Relaxed structures: Ni2MnSn

Films of Ni2MnSn with (110) faces were cut to different thicknesses. Each has the bulk's composition, and bare surfaces. The in-plane lattice was held at the bulk's, and all atoms relaxed.

The (110) surface of Ni2MnSn (Fm-3m), 4.2 Å film, spin-polarized, relaxed in PBEsol (GPAW):
8
Lattice="4.214 0 0 0 5.9595 0 0 0 15.1078" pbc="T T F"
Sn 2.107 0 6.247
Mn 2.107 2.98 6.51
Ni 0 1.528 6.701
Ni 0 4.431 6.701
Ni 2.107 1.452 8.407
Ni 2.107 4.508 8.407
Mn 0 0 8.598
Sn 0 2.98 8.861

The (110) surface of Ni2MnSn (Fm-3m), 6.3 Å film, spin-polarized, relaxed in PBEsol (GPAW):
12
Lattice="4.214 0 0 0 5.9595 0 0 0 17.2156" pbc="T T F"
Sn 2.107 0 6.293
Ni 0 1.453 6.628
Mn 2.107 2.98 6.557
Ni 0 4.507 6.628
Mn 0 0 8.608
Ni 2.107 1.384 8.608
Sn 0 2.98 8.608
Ni 2.107 4.576 8.608
Ni 0 1.453 10.588
Ni 0 4.507 10.588
Mn 2.107 2.98 10.658
Sn 2.107 0 10.922

The (110) surface of Ni2MnSn (Fm-3m), 8.4 Å film, spin-polarized, relaxed in PBEsol (GPAW):
16
Lattice="4.214 0 0 0 5.9595 0 0 0 19.3235" pbc="T T F"
Sn 2.107 0 6.209
Mn 2.107 2.98 6.511
Ni 0 1.405 6.693
Ni 0 4.554 6.693
Ni 2.107 1.401 8.482
Ni 2.107 4.558 8.482
Mn 0 0 8.711
Sn 0 2.98 8.662
Mn 2.107 2.98 10.613
Sn 2.107 0 10.662
Ni 0 1.579 10.842
Ni 0 4.381 10.842
Ni 2.107 1.574 12.631
Ni 2.107 4.385 12.631
Mn 0 0 12.812
Sn 0 2.98 13.115
